Relaxed structures: TaNb4N5

In TaNb4N5, every N atom was replaced by C or P. Each began in the structure of TaNb4N5, and the atoms and the lattice relaxed within its symmetry.

TaNb4P5 (R-3m), unstable to distortion according to a learned potential, relaxed in PBE:
{"group": "R-3m", "cell": {"a": 3.609, "c": 43.598}, "sites": [["Nb", "6c", 0, 0, 0.2025], ["Nb", "6c", 0, 0, 0.4028], ["P", "3b", 0, 0, 0.5], ["P", "6c", 0, 0, 0.0999], ["P", "6c", 0, 0, 0.3], ["Ta", "3a", 0, 0, 0]]}

TaNb4C5 (R-3m), held on the lattice of TaNb4N5, relaxed in PBE:
{"group": "R-3m", "cell": {"a": 3.128, "c": 38.266}, "sites": [["C", "3b", 0, 0, 0.5], ["C", "6c", 0, 0, 0.1], ["C", "6c", 0, 0, 0.3004], ["Nb", "6c", 0, 0, 0.2001], ["Nb", "6c", 0, 0, 0.4001], ["Ta", "3a", 0, 0, 0]]}
